Crystal record: Cs2TiF4Cl2 (C2/m)

The starting structure is a calculated one from the Alexandria database (agm004564773).

Structure relaxed by PBEsol in our DFT code. Also run on that structure: the hybrid DSH (VASP).

Computing times, on virtual CPUs of a shared AMD EPYC server
Method | k-points | One run
PBEsol (our DFT code) | 5×5×4 | 32 s on 1 CPU
DSH (VASP) | 3×3×2 | not given
One run is the wall time to compute the 9-atom cell from scratch, at fixed geometry with those k-points, plus any analysis of its bands, orbitals and charges, which differs between methods. One run of DSH (VASP) leaves out the run for its permittivity.

DSH is the doubly screened hybrid on PBE, with full exact exchange at short range, a share 1/ε∞ at long range, and a range that follows from the valence electrons' density. By the cell's electronic permittivity in r2SCAN, 1/ε∞ is 43.7%.

The crystal is monoclinic (C2/m). Its primitive cell in extended XYZ format, in Å:
9
Lattice="3.0226 -5.8516 -0.024 6.5862 -0.0005 -0.024 -3.0612 1.8644 6.1949" pbc="T T T"
F 1.491 -3.374 5.32
F 5.056 -0.614 0.827
F 2.865 -4.211 0.827
F 3.682 0.223 5.32
Cl 1.363 -0.83 1.773
Cl 5.185 -3.158 4.374
Ti 0 0 0
Cs 0.141 -0.086 4.938
Cs 6.407 -3.902 1.208

Cs has 4 F at 3.09 Å; Ti has 2 Cl at 2.39 and 4 F at 1.85 Å.

Property | PBEsol | DSH
Band gap (eV) | 3.42 | 8.11
Formation energy (eV/atom) | −2.836 | n/a
Volume per atom (Å³) | 26.46 | n/a
Mean static permittivity | 6.1 | n/a
Mean electronic permittivity | 2.39 | n/a
Highest TO phonon at Γ (cm⁻¹) | 585 | n/a

In PBEsol the gap is nearly direct; the valence edge is mainly Cl p; the conduction edge is mainly Ti d. In Quantum ESPRESSO, PBEsol gives a volume per atom of 25.81 Å³. PBEsol in the program VASP has no result, as its relaxation didn't settle in 14 steps. SOGGA in the program VASP has no result, as its relaxation didn't settle in 14 steps.

At 0 K, PBEsol finds almost no stiffness against one strain.